Relaxed structures: ZrOS

Films of ZrOS with (001) faces were cut to different thicknesses. Each has the bulk's composition, and bare surfaces. The in-plane lattice was held at the bulk's, and all atoms relaxed.

ZrOS (P213), relaxed in LDA (Quantum ESPRESSO):
{"group": "P2_13", "cell": {"a": 5.637}, "sites": [["O", "4a", 0.1563, 0.8437, 0.3437], ["S", "4a", 0.1659, 0.6659, 0.8341], ["Zr", "4a", 0.071, 0.071, 0.071]]}

The (001) surface of ZrOS (P213), 5.6 Å film, relaxed in LDA (Quantum ESPRESSO):
12
Lattice="5.6374 0 0 0 5.6374 0 0 0 17.8365" pbc="T T F"
O 2.332 2.338 6.776
S 0.833 4.702 6.967
Zr 2.66 0.533 7.254
O 3.814 4.68 7.98
S 4.8 1.891 8.244
Zr 2.473 3.279 8.52
Zr 5.292 5.177 9.316
S 1.981 0.928 9.592
O 0.995 3.776 9.856
Zr 5.478 2.286 10.583
S 3.652 3.754 10.869
O 5.151 0.48 11.061

The (001) surface of ZrOS (P213), 8.5 Å film, relaxed in LDA (Quantum ESPRESSO):
18
Lattice="5.6374 0 0 0 5.6374 0 0 0 20.6553" pbc="T T F"
O 1.943 2.164 6.876
S 0.811 4.72 7.015
Zr 2.779 0.491 7.16
S 4.68 1.792 7.973
O 3.711 4.58 8.16
Zr 2.305 3.194 8.497
Zr 5.238 5.272 9.298
S 1.94 0.867 9.674
O 0.801 3.691 9.796
O 4.836 0.872 10.859
S 3.697 3.685 10.981
Zr 0.399 2.453 11.358
Zr 3.332 0.375 12.159
O 1.927 1.761 12.496
S 0.957 4.611 12.682
Zr 2.858 3.31 13.495
S 4.827 1.902 13.641
O 3.695 4.983 13.78

The (001) surface of ZrOS (P213), 11.3 Å film, relaxed in LDA (Quantum ESPRESSO):
24
Lattice="5.6374 0 0 0 5.6374 0 0 0 23.4742" pbc="T T F"
O 2.011 2.285 6.895
S 0.871 4.825 7.05
Zr 2.818 0.596 7.144
S 4.716 1.872 8.062
O 3.8 4.685 8.051
Zr 2.423 3.307 8.517
Zr 5.252 5.303 9.331
S 1.967 0.927 9.715
O 0.902 3.758 9.812
S 3.795 3.776 10.836
O 4.827 0.898 10.972
Zr 0.442 2.479 11.295
Zr 3.26 0.34 12.179
O 2.008 1.92 12.502
S 0.976 4.68 12.639
O 3.721 4.698 13.662
S 4.786 1.892 13.759
Zr 2.434 3.153 14.143
Zr 5.242 5.149 14.957
S 1.897 0.947 15.412
O 0.981 3.772 15.423
Zr 0 2.223 16.331
S 3.689 3.631 16.425
O 4.83 0.533 16.579
